Relaxed structures: CaZn

The amount of Mg in CaZn was varied, by putting it in place of one Ca atom in cells of 32 and 8 atoms. In each cell the atoms and the lattice relaxed.

CaZn (P63/mmc), relaxed in r2SCAN (our DFT code):
{"group": "P6_3/mmc", "cell": {"a": 4.377, "c": 13.859}, "sites": [["Ca", "4f", "1/3", "2/3", 0.6166], ["Zn", "2b", 0, 0, 0.25], ["Zn", "2c", "1/3", "2/3", 0.25]]}

CaZn (P63/mmc), relaxed in PBEsol (our DFT code):
{"group": "P6_3/mmc", "cell": {"a": 4.347, "c": 13.516}, "sites": [["Ca", "4f", "1/3", "2/3", 0.6153], ["Zn", "2b", 0, 0, 0.25], ["Zn", "2c", "1/3", "2/3", 0.25]]}

CaZn (P63/mmc), relaxed in LDA (GPAW):
{"group": "P6_3/mmc", "cell": {"a": 4.278, "c": 13.253}, "sites": [["Ca", "4f", "1/3", "2/3", 0.6148], ["Zn", "2b", 0, 0, 0.25], ["Zn", "2c", "1/3", "2/3", 0.25]]}

CaZn (P63/mmc), relaxed in r2SCAN+rVV10 (VASP):
{"group": "P6_3/mmc", "cell": {"a": 4.365, "c": 13.773}, "sites": [["Ca", "4f", "1/3", "2/3", 0.6153], ["Zn", "2b", 0, 0, 0.25], ["Zn", "2c", "1/3", "2/3", 0.25]]}

CaZn (P63/mmc), relaxed in HSE06 (our DFT code):
{"group": "P6_3/mmc", "cell": {"a": 4.467, "c": 13.778}, "sites": [["Ca", "4f", "1/3", "2/3", 0.6155], ["Zn", "2b", 0, 0, 0.25], ["Zn", "2c", "1/3", "2/3", 0.25]]}

CaZn (P63/mmc), relaxed in rev-vdW-DF2 (CP2K):
{"group": "P6_3/mmc", "cell": {"a": 4.405, "c": 13.536}, "sites": [["Ca", "4f", "1/3", "2/3", 0.6135], ["Zn", "2b", 0, 0, 0.25], ["Zn", "2c", "1/3", "2/3", 0.25]]}

Mg substituting for Ca in CaZn (P63/mmc), 6.25% Mg, relaxed in r2SCAN (our DFT code):
{"group": "P3m1", "cell": {"a": 8.674, "c": 13.736}, "sites": [["Ca", "1a", 0, 0, 0.8849], ["Ca", "1c", "2/3", "1/3", 0.1166], ["Ca", "1c", "2/3", "1/3", 0.3878], ["Ca", "3d", 0.0043, 0.5021, 0.8784], ["Ca", "3d", 0.1563, 0.3125, 0.3956], ["Ca", "3d", 0.1727, 0.3453, 0.1194], ["Ca", "3d", 0.5022, 0.0043, 0.6074], ["Mg", "1a", 0, 0, 0.624], ["Zn", "1a", 0, 0, 0.2425], ["Zn", "1b", "1/3", "2/3", 0.2729], ["Zn", "1b", "1/3", "2/3", 0.7338], ["Zn", "1c", "2/3", "1/3", 0.7427], ["Zn", "3d", 0.0012, 0.5006, 0.2631], ["Zn", "3d", 0.1652, 0.3304, 0.7394], ["Zn", "3d", 0.3298, 0.1649, 0.7427], ["Zn", "3d", 0.3331, 0.1665, 0.2521]]}

Mg substituting for Ca in CaZn (P63/mmc), 6.25% Mg, relaxed in PBEsol (our DFT code):
{"group": "P3m1", "cell": {"a": 8.689, "c": 13.094}, "sites": [["Ca", "1a", 0, 0, 0.8871], ["Ca", "1c", "2/3", "1/3", 0.1163], ["Ca", "1c", "2/3", "1/3", 0.39], ["Ca", "3d", 0.0021, 0.5011, 0.8784], ["Ca", "3d", 0.1521, 0.3041, 0.3972], ["Ca", "3d", 0.1759, 0.3519, 0.1201], ["Ca", "3d", 0.5001, 0.0003, 0.6043], ["Mg", "1a", 0, 0, 0.6217], ["Zn", "1a", 0, 0, 0.2375], ["Zn", "1b", "1/3", "2/3", 0.2821], ["Zn", "1b", "1/3", "2/3", 0.736], ["Zn", "1c", "2/3", "1/3", 0.7382], ["Zn", "3d", 0.0016, 0.5008, 0.2666], ["Zn", "3d", 0.1651, 0.3302, 0.7392], ["Zn", "3d", 0.33, 0.165, 0.7401], ["Zn", "3d", 0.3336, 0.1668, 0.251]]}

Mg substituting for Ca in CaZn (P63/mmc), 6.25% Mg, relaxed in HSE06 (our DFT code):
{"group": "P3m1", "cell": {"a": 8.859, "c": 13.551}, "sites": [["Ca", "1a", 0, 0, 0.8879], ["Ca", "1c", "2/3", "1/3", 0.1144], ["Ca", "1c", "2/3", "1/3", 0.3897], ["Ca", "3d", 0.007, 0.5035, 0.8793], ["Ca", "3d", 0.1514, 0.3028, 0.3985], ["Ca", "3d", 0.1766, 0.3533, 0.1189], ["Ca", "3d", 0.5025, 0.005, 0.6041], ["Mg", "1a", 0, 0, 0.6217], ["Zn", "1a", 0, 0, 0.2348], ["Zn", "1b", "1/3", "2/3", 0.2843], ["Zn", "1b", "1/3", "2/3", 0.7305], ["Zn", "1c", "2/3", "1/3", 0.7428], ["Zn", "3d", 0.0015, 0.5008, 0.2675], ["Zn", "3d", 0.165, 0.3301, 0.7372], ["Zn", "3d", 0.3295, 0.1647, 0.742], ["Zn", "3d", 0.3332, 0.1666, 0.2504]]}

Mg substituting for Ca in CaZn (P63/mmc), 25% Mg, relaxed in r2SCAN (our DFT code):
8
Lattice="4.365 0 0 -2.1825 3.7802 0 0 0 12.6236" pbc="T T T"
Ca 2.183 1.26 1.649
Zn 0 0 3.502
Zn 0 2.52 3.567
Ca 2.183 1.26 5.399
Mg 0 2.52 7.686
Zn 0 0 8.861
Zn 2.183 1.26 8.919
Ca 0 2.52 10.911

Mg substituting for Ca in CaZn (P63/mmc), 25% Mg, relaxed in PBEsol (our DFT code):
8
Lattice="4.3458 0 0 -2.1729 3.7636 0 0 0 12.31" pbc="T T T"
Ca 2.173 1.255 1.586
Zn 0 0 3.402
Zn 0 2.509 3.459
Ca 2.173 1.255 5.252
Mg 0 2.509 7.459
Zn 0 0 8.674
Zn 2.173 1.255 8.741
Ca 0 2.509 10.667

Mg substituting for Ca in CaZn (P63/mmc), 25% Mg, relaxed in LDA (GPAW):
8
Lattice="4.2742 0 0 -2.1371 3.7015 0 0 0 12.1035" pbc="T T T"
Ca 2.137 1.234 1.551
Zn 0 0 3.339
Zn 0 2.468 3.4
Ca 2.137 1.234 5.164
Mg 0 2.468 7.332
Zn 0 0 8.532
Zn 2.137 1.234 8.599
Ca 0 2.468 10.497

Mg substituting for Ca in CaZn (P63/mmc), 25% Mg, relaxed in r2SCAN+rVV10 (VASP):
8
Lattice="4.3549 0 0 -2.1774 3.7715 0 0 0 12.5555" pbc="T T T"
Ca 2.177 1.257 1.627
Zn 0 0 3.491
Zn 0 2.514 3.557
Ca 2.177 1.257 5.386
Mg 0 2.514 7.636
Zn 0 0 8.796
Zn 2.177 1.257 8.866
Ca 0 2.514 10.865

Mg substituting for Ca in CaZn (P63/mmc), 25% Mg, relaxed in HSE06 (our DFT code):
8
Lattice="4.4532 0 0 -2.2266 3.8566 0 0 0 12.5177" pbc="T T T"
Ca 2.227 1.286 1.62
Zn 0 0 3.474
Zn 0 2.571 3.527
Ca 2.227 1.286 5.358
Mg 0 2.571 7.597
Zn 0 0 8.772
Zn 2.227 1.286 8.867
Ca 0 2.571 10.855
